Relaxed structures: TiSiC2

Films of TiSiC2 with (11-20) faces were cut to different thicknesses. Each has the bulk's composition, and bare surfaces. Indices refer to the conventional cell of the ordered crystal (P3m1). The in-plane lattice was held at the bulk's, and all atoms relaxed.

The (11-20) surface of TiSiC2 (P3m1), 4.9 Å film, relaxed in PBEsol (VASP):
12
Lattice="5.057 0 0 0 5.6134 0 0 0 16.2409" pbc="T T F"
Ti 2.61 0.909 6.434
C 3.19 4.634 6.385
C 0.656 0.868 6.631
Si 4.925 4.865 6.786
Si 0.031 1.838 8.12
C 3.185 1.832 8.12
C 0.496 3.69 8.12
Ti 2.604 3.768 8.12
Si 4.925 4.865 9.454
C 0.656 0.868 9.61
Ti 2.61 0.909 9.807
C 3.19 4.634 9.856

The (11-20) surface of TiSiC2 (P3m1), 6.5 Å film, relaxed in PBEsol (VASP):
16
Lattice="5.057 0 0 0 5.6134 0 0 0 17.8613" pbc="T T F"
Ti 2.608 0.91 6.407
C 3.201 4.65 6.383
C 0.675 0.847 6.687
Si 4.918 4.865 6.857
C 3.182 1.847 8.048
Si 0.016 1.863 8.088
C 0.495 3.71 8.148
Ti 2.605 3.761 8.073
C 0.495 0.904 9.714
Ti 2.605 0.955 9.789
Si 0.016 4.67 9.773
C 3.182 4.654 9.813
Si 4.918 2.058 11.005
C 0.675 3.654 11.174
C 3.201 1.843 11.478
Ti 2.608 3.716 11.455

The (11-20) surface of TiSiC2 (P3m1), 8.1 Å film, relaxed in PBEsol (VASP):
20
Lattice="5.057 0 0 0 5.6134 0 0 0 19.4818" pbc="T T F"
C 3.221 4.653 6.342
Ti 2.606 0.911 6.39
C 0.693 0.841 6.727
Si 4.923 4.865 6.861
C 3.185 1.856 8.028
Ti 2.594 3.763 8.028
Si 0.014 1.856 8.134
C 0.492 3.706 8.166
C 0.48 0.94 9.741
Ti 2.629 0.952 9.741
C 3.157 4.653 9.741
Si 5.054 4.686 9.741
Si 0.014 1.856 11.348
C 0.492 3.706 11.316
C 3.185 1.856 11.454
Ti 2.594 3.763 11.454
Si 4.923 4.865 12.621
C 0.693 0.841 12.755
Ti 2.606 0.911 13.091
C 3.221 4.653 13.14

The (11-20) surface of TiSiC2 (P3m1), 9.7 Å film, relaxed in PBEsol (VASP):
24
Lattice="5.057 0 0 0 5.6134 0 0 0 21.1022" pbc="T T F"
C 3.232 4.658 6.33
Ti 2.609 0.911 6.38
C 0.71 0.831 6.76
Si 4.928 4.86 6.877
C 3.202 1.867 8
Ti 2.591 3.766 8.009
Si 0.02 1.86 8.15
C 0.495 3.707 8.185
Ti 2.614 0.948 9.695
C 3.15 4.658 9.72
C 0.481 0.932 9.766
Si 5.046 4.681 9.774
Si 5.046 1.874 11.328
C 0.481 3.739 11.336
C 3.15 1.851 11.382
Ti 2.614 3.755 11.407
C 0.495 0.9 12.918
Si 0.02 4.667 12.953
Ti 2.591 0.96 13.093
C 3.202 4.674 13.102
Si 4.928 2.054 14.225
C 0.71 3.638 14.342
Ti 2.609 3.718 14.723
C 3.232 1.851 14.772
